Relaxed structures: Al3B5N8

In Al3B5N8, every Al atom was replaced by Sc, In or Sb. Each began in the structure of Al3B5N8, and the atoms and the lattice relaxed within its symmetry.

Al3B5N8 (P3m1), unstable to distortion according to a learned potential, relaxed in r2SCAN+D3(BJ) (our DFT code):
{"group": "P3m1", "cell": {"a": 2.624, "c": 27.127}, "sites": [["Al", "1a", 0, 0, 0.4281], ["Al", "1a", 0, 0, 0.6961], ["Al", "1a", 0, 0, 0.7881], ["B", "1a", 0, 0, 0.0575], ["B", "1a", 0, 0, 0.1791], ["B", "1a", 0, 0, 0.3007], ["B", "1a", 0, 0, 0.56], ["B", "1a", 0, 0, 0.9354], ["N", "1b", "1/3", "2/3", 0.1799], ["N", "1b", "1/3", "2/3", 0.4519], ["N", "1b", "1/3", "2/3", 0.7374], ["N", "1b", "1/3", "2/3", 0.9366], ["N", "1c", "2/3", "1/3", 0.0582], ["N", "1c", "2/3", "1/3", 0.3012], ["N", "1c", "2/3", "1/3", 0.5606], ["N", "1c", "2/3", "1/3", 0.8291]]}

Al3B5N8 (P3m1), unstable to distortion according to a learned potential, relaxed in PBE+D3(BJ) (VASP):
{"group": "P3m1", "cell": {"a": 2.625, "c": 26.962}, "sites": [["Al", "1a", 0, 0, 0.4273], ["Al", "1a", 0, 0, 0.692], ["Al", "1a", 0, 0, 0.785], ["B", "1a", 0, 0, 0.0581], ["B", "1a", 0, 0, 0.1807], ["B", "1a", 0, 0, 0.3032], ["B", "1a", 0, 0, 0.5611], ["B", "1a", 0, 0, 0.935], ["N", "1b", "1/3", "2/3", 0.1814], ["N", "1b", "1/3", "2/3", 0.4538], ["N", "1b", "1/3", "2/3", 0.7347], ["N", "1b", "1/3", "2/3", 0.9362], ["N", "1c", "2/3", "1/3", 0.0588], ["N", "1c", "2/3", "1/3", 0.3036], ["N", "1c", "2/3", "1/3", 0.5617], ["N", "1c", "2/3", "1/3", 0.8277]]}

Al3B5N8 (P3m1), unstable to distortion according to a learned potential, relaxed in LDA (our DFT code):
{"group": "P3m1", "cell": {"a": 2.605, "c": 26.666}, "sites": [["Al", "1a", 0, 0, 0.428], ["Al", "1a", 0, 0, 0.6948], ["Al", "1a", 0, 0, 0.788], ["B", "1a", 0, 0, 0.0578], ["B", "1a", 0, 0, 0.1786], ["B", "1a", 0, 0, 0.2994], ["B", "1a", 0, 0, 0.5602], ["B", "1a", 0, 0, 0.9358], ["N", "1b", "1/3", "2/3", 0.1793], ["N", "1b", "1/3", "2/3", 0.4545], ["N", "1b", "1/3", "2/3", 0.7372], ["N", "1b", "1/3", "2/3", 0.937], ["N", "1c", "2/3", "1/3", 0.0585], ["N", "1c", "2/3", "1/3", 0.2999], ["N", "1c", "2/3", "1/3", 0.5609], ["N", "1c", "2/3", "1/3", 0.8301]]}

Sc3B5N8 (P3m1), unstable to distortion according to a learned potential, relaxed in r2SCAN+D3(BJ) (our DFT code):
{"group": "P3m1", "cell": {"a": 2.67, "c": 26.009}, "sites": [["B", "1a", 0, 0, 0.0521], ["B", "1a", 0, 0, 0.1808], ["B", "1a", 0, 0, 0.3099], ["B", "1a", 0, 0, 0.5584], ["B", "1a", 0, 0, 0.9229], ["N", "1b", "1/3", "2/3", 0.1812], ["N", "1b", "1/3", "2/3", 0.5189], ["N", "1b", "1/3", "2/3", 0.7042], ["N", "1b", "1/3", "2/3", 0.9238], ["N", "1c", "2/3", "1/3", 0.0524], ["N", "1c", "2/3", "1/3", 0.3101], ["N", "1c", "2/3", "1/3", 0.5918], ["N", "1c", "2/3", "1/3", 0.8154], ["Sc", "1a", 0, 0, 0.4648], ["Sc", "1a", 0, 0, 0.6509], ["Sc", "1a", 0, 0, 0.7623]]}

Sc3B5N8 (P3m1), unstable to distortion according to a learned potential, relaxed in PBE+D3(BJ) (VASP):
{"group": "P3m1", "cell": {"a": 2.671, "c": 25.798}, "sites": [["B", "1a", 0, 0, 0.0537], ["B", "1a", 0, 0, 0.1837], ["B", "1a", 0, 0, 0.3122], ["B", "1a", 0, 0, 0.5547], ["B", "1a", 0, 0, 0.924], ["N", "1b", "1/3", "2/3", 0.1841], ["N", "1b", "1/3", "2/3", 0.5168], ["N", "1b", "1/3", "2/3", 0.7034], ["N", "1b", "1/3", "2/3", 0.925], ["N", "1c", "2/3", "1/3", 0.0542], ["N", "1c", "2/3", "1/3", 0.3124], ["N", "1c", "2/3", "1/3", 0.5893], ["N", "1c", "2/3", "1/3", 0.8159], ["Sc", "1a", 0, 0, 0.4607], ["Sc", "1a", 0, 0, 0.6482], ["Sc", "1a", 0, 0, 0.7618]]}

Sc3B5N8 (P3m1), unstable to distortion according to a learned potential, relaxed in LDA (our DFT code):
{"group": "P3m1", "cell": {"a": 2.643, "c": 25.495}, "sites": [["B", "1a", 0, 0, 0.0523], ["B", "1a", 0, 0, 0.1802], ["B", "1a", 0, 0, 0.3086], ["B", "1a", 0, 0, 0.5572], ["B", "1a", 0, 0, 0.9235], ["N", "1b", "1/3", "2/3", 0.1806], ["N", "1b", "1/3", "2/3", 0.5179], ["N", "1b", "1/3", "2/3", 0.7061], ["N", "1b", "1/3", "2/3", 0.9245], ["N", "1c", "2/3", "1/3", 0.0527], ["N", "1c", "2/3", "1/3", 0.3089], ["N", "1c", "2/3", "1/3", 0.591], ["N", "1c", "2/3", "1/3", 0.8183], ["Sc", "1a", 0, 0, 0.4628], ["Sc", "1a", 0, 0, 0.6508], ["Sc", "1a", 0, 0, 0.7646]]}

In3B5N8 (P3m1), unstable to distortion according to a learned potential, relaxed in r2SCAN+D3(BJ) (our DFT code):
{"group": "P3m1", "cell": {"a": 2.642, "c": 30.05}, "sites": [["B", "1a", 0, 0, 0.0613], ["B", "1a", 0, 0, 0.172], ["B", "1a", 0, 0, 0.2829], ["B", "1a", 0, 0, 0.5617], ["B", "1a", 0, 0, 0.9489], ["In", "1a", 0, 0, 0.4105], ["In", "1a", 0, 0, 0.6804], ["In", "1a", 0, 0, 0.7962], ["N", "1b", "1/3", "2/3", 0.1724], ["N", "1b", "1/3", "2/3", 0.4653], ["N", "1b", "1/3", "2/3", 0.7423], ["N", "1b", "1/3", "2/3", 0.9495], ["N", "1c", "2/3", "1/3", 0.0617], ["N", "1c", "2/3", "1/3", 0.2832], ["N", "1c", "2/3", "1/3", 0.5631], ["N", "1c", "2/3", "1/3", 0.8488]]}

In3B5N8 (P3m1), unstable to distortion according to a learned potential, relaxed in PBE+D3(BJ) (VASP):
{"group": "P3m1", "cell": {"a": 2.646, "c": 30.052}, "sites": [["B", "1a", 0, 0, 0.0618], ["B", "1a", 0, 0, 0.1733], ["B", "1a", 0, 0, 0.2842], ["B", "1a", 0, 0, 0.5616], ["B", "1a", 0, 0, 0.9498], ["In", "1a", 0, 0, 0.4073], ["In", "1a", 0, 0, 0.6775], ["In", "1a", 0, 0, 0.7956], ["N", "1b", "1/3", "2/3", 0.1736], ["N", "1b", "1/3", "2/3", 0.4659], ["N", "1b", "1/3", "2/3", 0.7403], ["N", "1b", "1/3", "2/3", 0.9504], ["N", "1c", "2/3", "1/3", 0.0621], ["N", "1c", "2/3", "1/3", 0.2844], ["N", "1c", "2/3", "1/3", 0.563], ["N", "1c", "2/3", "1/3", 0.8492]]}

In3B5N8 (P3m1), unstable to distortion according to a learned potential, relaxed in LDA (our DFT code):
{"group": "P3m1", "cell": {"a": 2.622, "c": 29.613}, "sites": [["B", "1a", 0, 0, 0.0612], ["B", "1a", 0, 0, 0.1713], ["B", "1a", 0, 0, 0.2814], ["B", "1a", 0, 0, 0.5613], ["B", "1a", 0, 0, 0.9505], ["In", "1a", 0, 0, 0.4091], ["In", "1a", 0, 0, 0.6801], ["In", "1a", 0, 0, 0.7977], ["N", "1b", "1/3", "2/3", 0.1716], ["N", "1b", "1/3", "2/3", 0.4652], ["N", "1b", "1/3", "2/3", 0.7427], ["N", "1b", "1/3", "2/3", 0.9511], ["N", "1c", "2/3", "1/3", 0.0615], ["N", "1c", "2/3", "1/3", 0.2817], ["N", "1c", "2/3", "1/3", 0.5626], ["N", "1c", "2/3", "1/3", 0.851]]}

Sb3B5N8 (P3m1), unstable to distortion according to a learned potential, relaxed in r2SCAN+D3(BJ) (our DFT code):
{"group": "P3m1", "cell": {"a": 2.744, "c": 28.72}, "sites": [["B", "1a", 0, 0, 0.0574], ["B", "1a", 0, 0, 0.1742], ["B", "1a", 0, 0, 0.2913], ["B", "1a", 0, 0, 0.5635], ["B", "1a", 0, 0, 0.9406], ["N", "1b", "1/3", "2/3", 0.1746], ["N", "1b", "1/3", "2/3", 0.4644], ["N", "1b", "1/3", "2/3", 0.7466], ["N", "1b", "1/3", "2/3", 0.9409], ["N", "1c", "2/3", "1/3", 0.0578], ["N", "1c", "2/3", "1/3", 0.2916], ["N", "1c", "2/3", "1/3", 0.5647], ["N", "1c", "2/3", "1/3", 0.8355], ["Sb", "1a", 0, 0, 0.422], ["Sb", "1a", 0, 0, 0.6796], ["Sb", "1a", 0, 0, 0.7954]]}

Sb3B5N8 (P3m1), unstable to distortion according to a learned potential, relaxed in PBE+D3(BJ) (VASP):
{"group": "P3m1", "cell": {"a": 2.754, "c": 28.234}, "sites": [["B", "1a", 0, 0, 0.0574], ["B", "1a", 0, 0, 0.1773], ["B", "1a", 0, 0, 0.2968], ["B", "1a", 0, 0, 0.5647], ["B", "1a", 0, 0, 0.9381], ["N", "1b", "1/3", "2/3", 0.1776], ["N", "1b", "1/3", "2/3", 0.4686], ["N", "1b", "1/3", "2/3", 0.7393], ["N", "1b", "1/3", "2/3", 0.9384], ["N", "1c", "2/3", "1/3", 0.0578], ["N", "1c", "2/3", "1/3", 0.297], ["N", "1c", "2/3", "1/3", 0.566], ["N", "1c", "2/3", "1/3", 0.8327], ["Sb", "1a", 0, 0, 0.4242], ["Sb", "1a", 0, 0, 0.6735], ["Sb", "1a", 0, 0, 0.7905]]}

Sb3B5N8 (P3m1), unstable to distortion according to a learned potential, relaxed in LDA (our DFT code):
{"group": "P3m1", "cell": {"a": 2.731, "c": 27.857}, "sites": [["B", "1a", 0, 0, 0.0583], ["B", "1a", 0, 0, 0.1754], ["B", "1a", 0, 0, 0.2928], ["B", "1a", 0, 0, 0.5644], ["B", "1a", 0, 0, 0.9409], ["N", "1b", "1/3", "2/3", 0.1757], ["N", "1b", "1/3", "2/3", 0.4683], ["N", "1b", "1/3", "2/3", 0.7409], ["N", "1b", "1/3", "2/3", 0.9412], ["N", "1c", "2/3", "1/3", 0.0586], ["N", "1c", "2/3", "1/3", 0.293], ["N", "1c", "2/3", "1/3", 0.5658], ["N", "1c", "2/3", "1/3", 0.834], ["Sb", "1a", 0, 0, 0.4242], ["Sb", "1a", 0, 0, 0.6743], ["Sb", "1a", 0, 0, 0.7921]]}

Sb3B5N8 (P3m1), held on the lattice of Al3B5N8, relaxed in PBE+D3(BJ) (VASP):
{"group": "P3m1", "cell": {"a": 2.625, "c": 26.965}, "sites": [["B", "1a", 0, 0, 0.06], ["B", "1a", 0, 0, 0.1759], ["B", "1a", 0, 0, 0.2917], ["B", "1a", 0, 0, 0.5602], ["B", "1a", 0, 0, 0.9441], ["N", "1b", "1/3", "2/3", 0.1763], ["N", "1b", "1/3", "2/3", 0.4669], ["N", "1b", "1/3", "2/3", 0.74], ["N", "1b", "1/3", "2/3", 0.9446], ["N", "1c", "2/3", "1/3", 0.0603], ["N", "1c", "2/3", "1/3", 0.2919], ["N", "1c", "2/3", "1/3", 0.5624], ["N", "1c", "2/3", "1/3", 0.8417], ["Sb", "1a", 0, 0, 0.417], ["Sb", "1a", 0, 0, 0.6719], ["Sb", "1a", 0, 0, 0.795]]}

Sb3B5N8 (P3m1), held on the lattice of Al3B5N8, relaxed in LDA (our DFT code):
{"group": "P3m1", "cell": {"a": 2.605, "c": 26.702}, "sites": [["B", "1a", 0, 0, 0.0603], ["B", "1a", 0, 0, 0.1746], ["B", "1a", 0, 0, 0.2888], ["B", "1a", 0, 0, 0.5596], ["B", "1a", 0, 0, 0.946], ["N", "1b", "1/3", "2/3", 0.175], ["N", "1b", "1/3", "2/3", 0.4657], ["N", "1b", "1/3", "2/3", 0.7422], ["N", "1b", "1/3", "2/3", 0.9464], ["N", "1c", "2/3", "1/3", 0.0607], ["N", "1c", "2/3", "1/3", 0.2891], ["N", "1c", "2/3", "1/3", 0.5618], ["N", "1c", "2/3", "1/3", 0.8431], ["Sb", "1a", 0, 0, 0.4166], ["Sb", "1a", 0, 0, 0.6732], ["Sb", "1a", 0, 0, 0.7969]]}
